Crystal record: VWMoSe6 (P3m1)

VWMoSe6 was built from NbWMoS6 (P3m1; itself made from WS2 by substitution) by replacing S by Se, then replacing Nb by V.

How was it computed?
r2SCAN+rVV10: meta-GGA DFT (our DFT code), gave the structure
rVV10: plane-wave DFT (our DFT code), relaxed for itself
LDA: plane-wave DFT (VASP), relaxed for itself

Computing times, on virtual CPUs of a shared AMD EPYC server
Method | k-points | One run
r2SCAN+rVV10 (our DFT code) | 11×11×2 | 2.1 min on 2 CPUs
r2SCAN+rVV10 (VASP) | 11×11×2 | not given
rVV10 (our DFT code) | 11×11×2 | 2.8 min on 1 CPU
LDA (VASP) | 11×11×2 | not given
r2SCAN (our DFT code) | 11×11×2 | 2.1 min on 1 CPU
HSE06 (VASP) | 10×10×2 | not given
PBEsol+DMFT (w2dynamics) | 12×12×2 | not given
One run is the wall time to compute the 9-atom cell from scratch, at fixed geometry with those k-points, plus any analysis of its bands, orbitals and charges, which differs between methods. HSE06 (VASP) takes its exact exchange from every second k-point along each axis. DMFT's k-points and times are for primitive cells, which can have fewer atoms, and one run covers its bands and all the iterations of its loop.

Bulk VWMoSe6 was computed with parallel spins. At its relaxed geometry under rVV10, the lower of two antiparallel starts ends within 15 meV per magnetic atom, so the true order is left open.

What does the calculation predict?
Property | r2SCAN+rVV10 | rVV10 | LDA
Formation energy (eV/atom) | −0.739 | −0.565 | n/a
Spin moment per atom (μB) | 0.11 | 0.10 | 0.00
Volume per atom (Å³) | 20.60 | 21.19 | n/a
Bulk modulus (GPa) | 48 | 48 | n/a

It has no band gap in r2SCAN+rVV10. OFR2 in the program VASP has no result, as it failed a test of convergence. Dynamical mean-field theory (PBEsol+DMFT in w2dynamics; U = 3.2 eV and J = 0.53 eV on Mo d; U = 4.9 eV and J = 0.64 eV on V d; a static U of 3 eV on Se p) describes the paramagnet at 600 K. Such results depend on U and J, and some true Mott insulators stay metals. The paramagnet is a metal whose quasiparticles are damped, so its mass enhancement is rough. It has a mass enhancement of 1.6 and no large unscreened d moment.

What is known of its stability?
At 0 K, rVV10 finds no imaginary vibration at the zone centre.

Where are the atoms?
{"space_group": "P3m1 (No. 156)", "abc_angstrom": [3.314, 3.314, 19.493], "angles": [90, 90, 120], "sites": [["Se", "1a", 0, 0, 0.5848], ["Se", "1a", 0, 0, 0.7476], ["Se", "1c", 0.6667, 0.3333, 0.913], ["Se", "1c", 0.6667, 0.3333, 0.0833], ["Se", "1b", 0.3333, 0.6667, 0.2488], ["Se", "1b", 0.3333, 0.6667, 0.4184], ["V", "1b", 0.3333, 0.6667, 0.6663], ["Mo", "1c", 0.6667, 0.3333, 0.3336], ["W", "1a", 0, 0, 0.9982]]}